Relaxed structures: Al5AsSb4

In Al5AsSb4, one Sb atom in 16 was replaced by P, Te or Bi. All runs used one cell of 40 atoms, in which the atoms and the lattice relaxed.

Al5AsSb4 (I-4), relaxed in r2SCAN+D3(BJ)-ATM:
{"group": "I-4", "cell": {"a": 9.564, "c": 6.053}, "sites": [["Al", "2b", 0, 0, 0.5], ["Al", "8g", 0.0947, 0.6904, 0.0163], ["As", "2c", 0, 0.5, 0.25], ["Sb", "8g", 0.1006, 0.204, 0.7504]]}

Al5AsSb4 (I-4), relaxed in HSE06:
{"group": "I-4", "cell": {"a": 9.587, "c": 6.072}, "sites": [["Al", "2b", 0, 0, 0.5], ["Al", "8g", 0.0948, 0.6907, 0.0159], ["As", "2c", 0, 0.5, 0.25], ["Sb", "8g", 0.1006, 0.2039, 0.7503]]}

P substituting for Sb in Al5AsSb4 (I-4), 1 in 16, relaxed in r2SCAN:
40
Lattice="0.0046 -9.546 6.0402 0.0045 -9.546 -6.0402 9.5407 -0.0045 -6.0402" pbc="T T T"
Sb 8.577 -11.457 -7.493
As 4.821 -9.537 -7.49
Sb 6.726 -5.772 -7.498
Al 2.924 -8.662 -6.168
Al 8.65 -16.141 -5.95
Al 6.679 -10.311 -5.994
Al 4.753 -4.788 -6.026
Al 8.552 -6.748 -5.821
Sb 7.602 -18.136 -4.531
Sb 5.785 -12.364 -4.528
Sb 1.94 -10.536 -4.539
P 7.598 -8.585 -4.529
Sb 3.822 -6.771 -4.527
As 9.485 -4.806 -4.534
Sb 5.704 -2.813 -4.522
Al 9.395 -9.469 -3.16
Al 1.806 -15.211 -3.134
Al 7.748 -13.452 -3.087
Al 5.825 -7.797 -3.064
Al 1.828 -5.707 -3.088
Al 7.706 -3.838 -3.09
Al 0.01 -9.549 -3.013
Al 5.677 -17.273 -2.912
Al 3.888 -11.381 -2.936
Al 3.861 -1.782 -2.889
Sb 0.928 -17.161 -1.561
Sb 8.584 -11.456 -1.559
As 4.822 -9.534 -1.574
Sb 6.73 -5.775 -1.558
Sb 2.827 -13.36 -1.514
Sb 0.928 -7.61 -1.456
Sb 2.827 -3.81 -1.512
Al 6.592 -10.456 -0.111
Al 2.998 -8.627 -0.135
Al 4.802 -4.766 -0.028
Al 0.926 -12.487 0.117
Al 0.872 -2.974 0.075
As 0.029 -14.332 1.518
Sb 1.937 -10.452 1.511
Sb 3.823 -6.7 1.506

P substituting for Sb in Al5AsSb4 (I-4), 1 in 16, relaxed in PBEsol:
40
Lattice="0.0046 -9.5184 6.0235 0.0045 -9.5184 -6.0234 9.5127 -0.0046 -6.0234" pbc="T T T"
Sb 8.554 -11.424 -7.468
As 4.811 -9.51 -7.466
Sb 6.708 -5.756 -7.475
Al 2.91 -8.64 -6.156
Al 6.663 -10.28 -5.974
Al 4.736 -4.777 -6.007
Al 8.624 -16.096 -5.932
Al 8.525 -6.731 -5.799
Sb 7.577 -18.085 -4.519
Sb 5.772 -12.329 -4.516
Sb 1.937 -10.507 -4.527
P 7.575 -8.561 -4.518
Sb 3.809 -6.758 -4.514
As 9.451 -4.79 -4.522
Sb 5.683 -2.804 -4.51
Al 9.367 -9.44 -3.156
Al 1.799 -15.165 -3.129
Al 7.727 -13.415 -3.076
Al 5.811 -7.776 -3.059
Al 1.824 -5.693 -3.078
Al 7.681 -3.822 -3.079
Al 0.011 -9.52 -3.005
Al 5.66 -17.223 -2.902
Al 3.878 -11.351 -2.927
Al 3.849 -1.775 -2.877
Sb 0.922 -17.11 -1.56
Sb 8.563 -11.421 -1.557
As 4.811 -9.505 -1.573
Sb 6.711 -5.761 -1.557
Sb 2.817 -13.322 -1.51
Sb 2.817 -3.8 -1.509
Sb 0.922 -7.585 -1.447
Al 6.574 -10.428 -0.112
Al 2.992 -8.599 -0.14
Al 4.79 -4.752 -0.03
Al 0.926 -12.447 0.121
Al 0.868 -2.966 0.075
As 0.032 -14.29 1.514
Sb 1.936 -10.415 1.507
Sb 3.812 -6.68 1.502

P substituting for Sb in Al5AsSb4 (I-4), 1 in 16, relaxed in r2SCAN+D3(BJ)-ATM:
40
Lattice="0.0046 -9.5087 6.0168 0.0045 -9.5087 -6.0168 9.5034 -0.0045 -6.0167" pbc="T T T"
Sb 8.544 -11.413 -7.462
As 4.804 -9.5 -7.46
Sb 6.701 -5.75 -7.469
Al 2.911 -8.629 -6.145
Al 6.653 -10.27 -5.971
Al 4.734 -4.77 -6.001
Al 8.617 -16.078 -5.927
Al 8.519 -6.722 -5.796
Sb 7.571 -18.065 -4.514
Sb 5.764 -12.316 -4.511
Sb 1.933 -10.495 -4.522
P 7.568 -8.551 -4.512
Sb 3.807 -6.746 -4.509
As 9.446 -4.787 -4.517
Sb 5.681 -2.802 -4.505
Al 1.798 -15.151 -3.123
Al 7.719 -13.4 -3.075
Al 9.358 -9.432 -3.149
Al 5.803 -7.768 -3.052
Al 1.821 -5.685 -3.076
Al 7.676 -3.822 -3.078
Al 0.01 -9.511 -3.002
Al 5.655 -17.206 -2.899
Al 3.873 -11.337 -2.924
Al 3.846 -1.774 -2.876
Sb 0.924 -17.094 -1.556
Sb 8.552 -11.411 -1.553
As 4.804 -9.496 -1.569
Sb 6.704 -5.753 -1.553
Sb 2.815 -13.308 -1.508
Sb 2.816 -3.795 -1.507
Sb 0.924 -7.579 -1.448
Al 6.566 -10.415 -0.112
Al 2.988 -8.593 -0.136
Al 4.784 -4.748 -0.028
Al 0.923 -12.438 0.118
Al 0.868 -2.964 0.075
As 0.03 -14.276 1.512
Sb 1.931 -10.409 1.506
Sb 3.808 -6.674 1.5

P substituting for Sb in Al5AsSb4 (I-4), 1 in 16, relaxed in HSE06:
40
Lattice="0.0044 -9.5321 6.0357 0.0043 -9.532 -6.0357 9.5266 -0.0043 -6.0357" pbc="T T T"
Sb 8.565 -11.439 -7.487
As 4.814 -9.523 -7.485
Sb 6.715 -5.764 -7.492
Al 2.917 -8.649 -6.162
Al 6.671 -10.297 -5.988
Al 4.745 -4.781 -6.021
Al 8.636 -16.119 -5.947
Al 8.539 -6.739 -5.818
Sb 7.59 -18.109 -4.528
Sb 5.777 -12.346 -4.525
Sb 1.937 -10.52 -4.536
P 7.588 -8.572 -4.526
Sb 3.817 -6.761 -4.525
As 9.47 -4.798 -4.53
Sb 5.695 -2.81 -4.519
Al 9.382 -9.455 -3.158
Al 1.804 -15.189 -3.13
Al 7.735 -13.432 -3.082
Al 5.818 -7.784 -3.063
Al 1.827 -5.699 -3.084
Al 7.693 -3.831 -3.085
Al 0.01 -9.534 -3.012
Al 5.668 -17.246 -2.911
Al 3.881 -11.366 -2.935
Al 3.854 -1.781 -2.888
Sb 0.926 -17.136 -1.561
Sb 8.572 -11.439 -1.558
As 4.815 -9.52 -1.573
Sb 6.719 -5.767 -1.556
Sb 2.823 -13.34 -1.512
Sb 0.926 -7.599 -1.455
Sb 2.823 -3.805 -1.511
Al 6.584 -10.442 -0.109
Al 2.992 -8.613 -0.134
Al 4.795 -4.759 -0.028
Al 0.926 -12.466 0.116
Al 0.872 -2.968 0.073
As 0.03 -14.31 1.517
Sb 1.934 -10.435 1.51
Sb 3.817 -6.689 1.504

Te substituting for Sb in Al5AsSb4 (I-4), 1 in 16, relaxed in r2SCAN:
40
Lattice="-0.0061 -9.6011 6.0762 -0.0049 -9.6028 -6.0789 9.6026 0.0047 -6.0785" pbc="T T T"
Al 9.594 -9.597 -9.129
Sb 8.642 -11.552 -7.594
As 4.789 -9.591 -7.597
Sb 6.744 -5.77 -7.595
Al 6.584 -10.585 -6.225
Al 2.953 -8.704 -6.178
Al 8.682 -16.23 -5.97
Al 8.733 -6.561 -6.032
Sb 7.632 -18.233 -4.565
Sb 1.947 -10.574 -4.564
Te 7.64 -8.631 -4.563
Sb 3.825 -6.762 -4.573
Sb 5.756 -2.83 -4.555
Sb 5.762 -12.455 -4.539
As 9.595 -4.788 -4.549
Al 1.829 -15.304 -3.148
Al 7.78 -13.506 -3.139
Al 1.83 -5.708 -3.132
Al 7.759 -3.873 -3.143
Al 5.702 -17.375 -2.949
Al 3.875 -11.431 -2.945
Al 5.64 -7.732 -2.893
Al 3.886 -1.826 -2.933
Sb 0.954 -17.226 -1.521
Sb 2.833 -13.434 -1.523
Sb 8.615 -11.561 -1.522
As 4.803 -9.609 -1.527
Sb 0.975 -7.658 -1.523
Sb 6.769 -5.757 -1.526
Sb 2.841 -3.832 -1.523
Al 6.625 -10.504 -0.093
Al 2.985 -8.682 -0.099
Al 4.789 -14.389 0.005
Al 4.798 -4.799 -0.008
Al 0.902 -12.585 0.106
Al 0.908 -2.972 0.092
As -0.002 -14.412 1.52
Sb 1.956 -10.566 1.499
Sb 3.837 -6.752 1.52
Al 0.06 -9.628 3.087

Te substituting for Sb in Al5AsSb4 (I-4), 1 in 16, relaxed in PBEsol:
40
Lattice="-0.0008 -9.5694 6.0584 0.0009 -9.5709 -6.0607 9.5764 -0.0008 -6.0609" pbc="T T T"
Al 9.574 -9.571 -9.104
Sb 8.63 -11.518 -7.568
As 4.783 -9.559 -7.572
Sb 6.727 -5.754 -7.57
Al 6.576 -10.554 -6.204
Al 2.945 -8.68 -6.163
Al 8.668 -16.182 -5.951
Al 8.71 -6.549 -6.012
Sb 7.619 -18.179 -4.551
Sb 1.947 -10.543 -4.552
Te 7.622 -8.608 -4.551
Sb 3.816 -6.746 -4.561
Sb 5.752 -12.417 -4.521
As 9.57 -4.778 -4.532
Sb 5.739 -2.821 -4.54
Al 1.836 -15.254 -3.142
Al 7.765 -13.469 -3.13
Al 1.83 -5.693 -3.123
Al 7.738 -3.859 -3.135
Al 5.698 -17.319 -2.939
Al 3.869 -11.397 -2.936
Al 5.633 -7.708 -2.889
Al 3.875 -1.821 -2.922
Sb 0.959 -17.165 -1.517
Sb 2.831 -13.393 -1.518
Sb 8.597 -11.53 -1.517
As 4.797 -9.581 -1.525
Sb 0.976 -7.634 -1.516
Sb 6.759 -5.738 -1.522
Sb 2.833 -3.822 -1.518
Al 6.613 -10.474 -0.095
Al 2.985 -8.652 -0.103
Al 4.782 -14.344 0.007
Al 4.79 -4.784 -0.012
Al 0.91 -12.544 0.108
Al 0.905 -2.966 0.091
As 0.008 -14.365 1.518
Sb 1.963 -10.528 1.492
Sb 3.834 -6.73 1.516
Al 0.064 -9.596 3.073

Te substituting for Sb in Al5AsSb4 (I-4), 1 in 16, relaxed in r2SCAN+D3(BJ)-ATM:
40
Lattice="-0.011 -9.5648 6.0523 -0.011 -9.5664 -6.0548 9.5608 0.0102 -6.0535" pbc="T T T"
Al 9.547 -9.555 -9.092
Sb 8.597 -11.503 -7.563
As 4.761 -9.55 -7.567
Sb 6.713 -5.744 -7.565
Al 6.548 -10.54 -6.198
Al 2.933 -8.668 -6.154
Al 8.692 -6.534 -6.003
Al 8.635 -16.163 -5.944
Sb 3.806 -6.735 -4.555
Sb 7.588 -18.16 -4.547
Sb 5.732 -12.405 -4.52
Sb 1.933 -10.532 -4.547
Te 7.601 -8.595 -4.545
As 9.549 -4.764 -4.53
Sb 5.727 -2.814 -4.537
Al 1.811 -15.245 -3.136
Al 7.741 -13.451 -3.125
Al 1.821 -5.685 -3.118
Al 7.722 -3.853 -3.129
Al 5.667 -17.306 -2.936
Al 3.853 -11.386 -2.932
Al 5.613 -7.701 -2.881
Al 3.865 -1.816 -2.919
Sb 0.939 -17.159 -1.516
Sb 2.812 -13.382 -1.519
Sb 8.572 -11.512 -1.516
As 4.778 -9.571 -1.523
Sb 0.968 -7.629 -1.517
Sb 6.738 -5.731 -1.521
Sb 2.826 -3.816 -1.517
Al 6.591 -10.461 -0.093
Al 2.969 -8.649 -0.1
Al 4.76 -14.331 0.006
Al 4.775 -4.778 -0.007
Al 0.89 -12.538 0.107
Al 0.902 -2.96 0.094
As -0.008 -14.358 1.514
Sb 1.941 -10.525 1.492
Sb 3.816 -6.725 1.514
Al 0.053 -9.59 3.076

Te substituting for Sb in Al5AsSb4 (I-4), 1 in 16, relaxed in HSE06:
40
Lattice="-0.0103 -9.5865 6.0724 -0.0103 -9.588 -6.0748 9.5814 0.0096 -6.0736" pbc="T T T"
Al 9.568 -9.578 -9.123
Sb 8.617 -11.529 -7.589
As 4.772 -9.572 -7.593
Sb 6.725 -5.757 -7.59
Al 6.566 -10.564 -6.216
Al 2.939 -8.688 -6.172
Al 8.654 -16.202 -5.966
Al 8.709 -6.552 -6.026
Sb 7.606 -18.202 -4.561
Sb 1.937 -10.557 -4.562
Te 7.62 -8.614 -4.559
Sb 3.814 -6.75 -4.571
Sb 5.74 -2.822 -4.552
Sb 5.745 -12.434 -4.536
As 9.57 -4.776 -4.545
Al 1.819 -15.28 -3.144
Al 7.756 -13.481 -3.133
Al 1.827 -5.699 -3.126
Al 7.736 -3.862 -3.137
Al 5.681 -17.342 -2.948
Al 3.861 -11.414 -2.945
Al 5.627 -7.717 -2.893
Al 3.873 -1.822 -2.931
Sb 0.943 -17.198 -1.521
Sb 2.82 -13.412 -1.523
Sb 8.591 -11.538 -1.521
As 4.789 -9.593 -1.527
Sb 0.97 -7.648 -1.523
Sb 6.752 -5.745 -1.524
Sb 2.834 -3.825 -1.521
Al 6.607 -10.486 -0.09
Al 2.973 -8.668 -0.097
Al 4.771 -14.364 0.006
Al 4.786 -4.789 -0.007
Al 0.895 -12.564 0.105
Al 0.905 -2.966 0.092
As -0.007 -14.39 1.52
Sb 1.945 -10.549 1.497
Sb 3.825 -6.739 1.518
Al 0.053 -9.611 3.086

Bi substituting for Sb in Al5AsSb4 (I-4), 1 in 16, relaxed in r2SCAN:
40
Lattice="-0.0014 -9.6139 6.0849 -0.0014 -9.614 -6.085 9.6157 0.0014 -6.085" pbc="T T T"
Al 9.613 -9.612 -9.129
Sb 8.648 -11.583 -7.617
As 4.795 -9.616 -7.621
Sb 6.767 -5.766 -7.62
Al 6.616 -10.559 -6.219
Al 2.983 -8.698 -6.177
Al 8.701 -16.251 -5.984
Al 8.725 -6.6 -6.016
Sb 7.652 -18.259 -4.566
As 9.608 -14.417 -4.565
Sb 5.762 -12.461 -4.561
Sb 1.962 -10.574 -4.564
Bi 7.652 -8.647 -4.568
Sb 3.838 -6.756 -4.561
Sb 5.782 -2.849 -4.563
Al 1.834 -15.334 -3.137
Al 7.778 -13.501 -3.148
Al 1.829 -5.711 -3.149
Al 7.789 -3.904 -3.148
Al 3.898 -1.84 -2.952
Al 5.717 -17.397 -2.947
Al 3.891 -11.44 -2.94
Al 5.683 -7.766 -2.91
Sb 0.974 -17.263 -1.507
Sb 2.845 -13.453 -1.523
Sb 8.647 -11.583 -1.508
As 4.796 -9.617 -1.506
Sb 0.976 -7.651 -1.531
Sb 6.766 -5.765 -1.513
Sb 2.846 -3.84 -1.524
Al 6.638 -10.523 -0.095
Al 2.966 -8.707 -0.089
Al 4.811 -14.417 -0.003
Al 4.8 -4.808 0.006
Al 0.905 -12.593 0.094
Al 0.918 -2.971 0.104
Sb 1.961 -10.594 1.518
Sb 3.837 -6.773 1.525
As 0.014 -4.801 1.522
Al 0.033 -9.632 3.076

Bi substituting for Sb in Al5AsSb4 (I-4), 1 in 16, relaxed in PBEsol:
40
Lattice="-0.0014 -9.5858 6.0681 -0.0014 -9.5859 -6.0682 9.5879 0.0014 -6.0682" pbc="T T T"
Al 9.585 -9.584 -9.104
Sb 8.624 -11.551 -7.597
As 4.78 -9.587 -7.601
Sb 6.749 -5.747 -7.601
Al 6.596 -10.531 -6.206
Al 2.975 -8.671 -6.16
Al 8.675 -16.204 -5.966
Al 8.701 -6.581 -6
Sb 7.629 -18.207 -4.554
As 9.579 -14.374 -4.553
Sb 1.958 -10.541 -4.552
Bi 7.628 -8.623 -4.557
Sb 5.743 -12.422 -4.548
Sb 3.829 -6.737 -4.548
Sb 5.765 -2.839 -4.549
Al 1.831 -15.291 -3.129
Al 7.753 -13.459 -3.142
Al 1.825 -5.694 -3.142
Al 7.766 -3.893 -3.142
Al 5.702 -17.345 -2.937
Al 3.878 -11.407 -2.931
Al 5.666 -7.742 -2.898
Al 3.886 -1.836 -2.944
Sb 0.972 -17.211 -1.501
Sb 2.836 -13.414 -1.519
Sb 8.623 -11.551 -1.502
As 4.781 -9.589 -1.5
Sb 0.973 -7.627 -1.527
Sb 6.749 -5.746 -1.509
Sb 2.836 -3.83 -1.52
Al 6.62 -10.493 -0.096
Al 2.955 -8.682 -0.089
Al 4.797 -14.374 -0.003
Al 4.786 -4.795 0.007
Al 0.902 -12.556 0.095
Al 0.917 -2.961 0.106
Sb 1.956 -10.564 1.514
Sb 3.827 -6.755 1.521
As 0.015 -4.787 1.518
Al 0.034 -9.605 3.07

Bi substituting for Sb in Al5AsSb4 (I-4), 1 in 16, relaxed in r2SCAN+D3(BJ)-ATM:
40
Lattice="-0.0014 -9.576 6.061 -0.0014 -9.576 -6.0612 9.5778 0.0014 -6.0611" pbc="T T T"
Al 9.575 -9.574 -9.093
Sb 8.614 -11.538 -7.587
As 4.776 -9.578 -7.591
Sb 6.741 -5.743 -7.591
Al 6.59 -10.517 -6.196
Al 2.972 -8.664 -6.153
Al 8.667 -16.186 -5.96
Al 8.691 -6.575 -5.992
Bi 7.621 -8.613 -4.551
Sb 7.621 -18.187 -4.549
As 9.57 -14.36 -4.547
Sb 5.739 -12.411 -4.543
Sb 1.955 -10.532 -4.547
Sb 3.824 -6.73 -4.543
Sb 5.759 -2.837 -4.544
Al 1.827 -15.274 -3.126
Al 7.747 -13.448 -3.137
Al 1.822 -5.688 -3.137
Al 7.758 -3.889 -3.137
Al 5.695 -17.328 -2.934
Al 3.876 -11.395 -2.928
Al 5.66 -7.736 -2.897
Al 3.882 -1.832 -2.94
Sb 0.97 -17.194 -1.5
Sb 2.834 -13.4 -1.517
Sb 8.613 -11.538 -1.501
As 4.777 -9.579 -1.5
Sb 0.972 -7.62 -1.525
Sb 6.74 -5.742 -1.508
Sb 2.834 -3.825 -1.518
Al 6.612 -10.482 -0.096
Al 2.954 -8.673 -0.09
Al 4.792 -14.36 -0.003
Al 4.781 -4.789 0.006
Al 0.901 -12.544 0.095
Al 0.915 -2.96 0.104
Sb 1.954 -10.552 1.512
Sb 3.822 -6.747 1.519
As 0.014 -4.782 1.516
Al 0.033 -9.594 3.064

Bi substituting for Sb in Al5AsSb4 (I-4), 1 in 16, relaxed in HSE06:
40
Lattice="-0.0014 -9.5992 6.08 -0.0013 -9.5993 -6.0802 9.6011 0.0013 -6.0802" pbc="T T T"
Al 9.599 -9.597 -9.122
Sb 8.635 -11.565 -7.611
As 4.788 -9.601 -7.614
Sb 6.756 -5.757 -7.614
Al 6.609 -10.543 -6.212
Al 2.977 -8.684 -6.17
Al 8.688 -16.228 -5.981
Al 8.711 -6.594 -6.012
Sb 7.641 -18.231 -4.563
As 9.594 -14.395 -4.562
Sb 5.754 -12.442 -4.558
Sb 1.959 -10.558 -4.561
Bi 7.641 -8.634 -4.565
Sb 3.833 -6.746 -4.558
Sb 5.773 -2.845 -4.559
Al 1.833 -15.312 -3.133
Al 7.764 -13.479 -3.144
Al 1.828 -5.703 -3.144
Al 7.775 -3.897 -3.144
Al 3.891 -1.839 -2.951
Al 5.71 -17.368 -2.946
Al 3.885 -11.425 -2.94
Al 5.676 -7.753 -2.91
Sb 0.973 -17.237 -1.506
Sb 2.842 -13.432 -1.521
Sb 8.634 -11.564 -1.507
As 4.789 -9.602 -1.505
Sb 0.974 -7.64 -1.53
Sb 6.756 -5.756 -1.512
Sb 2.842 -3.834 -1.522
Al 6.63 -10.508 -0.094
Al 2.959 -8.693 -0.088
Al 4.803 -14.395 -0.003
Al 4.793 -4.801 0.006
Al 0.904 -12.572 0.093
Al 0.918 -2.965 0.102
Sb 1.958 -10.578 1.517
Sb 3.831 -6.762 1.523
As 0.013 -4.794 1.521
Al 0.032 -9.617 3.073
